PdNiSi (F-43m)

PdNiSi was derived from PtNiSi (F-43m; itself made from NiSi2 by substitution) by replacing Pt by Pd.

Method
Quantum ESPRESSO relaxed the cell in LDA, with GBRV 1.5 ultrasoft LDA pseudopotentials, cutoffs of 45 Ry for the orbitals and 360 Ry for the density, and Gaussian smearing of 0.1 eV. A copy was also relaxed with the machine-learned potential PET-OMat-S, r2SCAN (VASP) and PBE (GPAW).

Computing times, on virtual CPUs of a shared Intel Xeon (Granite Rapids) server
Method | k-points | One run
LDA (Quantum ESPRESSO) | 12×12×12 | 92 s on 1 CPU
PBE (GPAW) | 12×12×12 | not given
r2SCAN (VASP) | 12×12×12 | not given
PET-OMat-S | n/a | under 1 s on 1 CPU
One run is the wall time to compute the 3-atom cell from scratch, at fixed geometry with those k-points, plus any analysis of its bands, orbitals and charges, which differs between methods.

A machine-learned potential finds that this structure, once disturbed, distorts and gains at least 287 meV per atom. The density of states is a broadened average over interpolated bands, and can be 20% or more from the value at the Fermi level itself. The properties listed below are for a state with no moment on Ni. The Fermi velocity is from interpolated bands, which at times puts it 10 to 20% too low.

Structure
The crystal is cubic, F-43m (No. 216), with a = 5.482 Å. Its sites are Si 4c (1/4, 1/4, 1/4); Ni 4a (0, 0, 0); Pd 4d (1/4, 1/4, 3/4).

Properties
Property | Method and value
Formation energy (eV/atom) | LDA gives −0.202, PET-OMat-S gives −0.168
Volume per atom (Å³) | LDA gives 13.73, PET-OMat-S gives 14.60, r2SCAN gives 14.25, PBE gives 14.67
Density of states at E_F (states/eV per atom) | LDA gives 0.55, r2SCAN gives 0.55, PBE gives 0.61
Highest phonon at Γ (cm⁻¹) | PET-OMat-S gives 280
Mean Fermi velocity (10⁵ m/s) | LDA gives 7.3, r2SCAN gives 7.4, PBE gives 6.7

It has no band gap in LDA, and the states at the Fermi level are mainly Ni d and Pd d.

Stability
At 0 K, LDA in our DFT code finds almost no stiffness against one strain.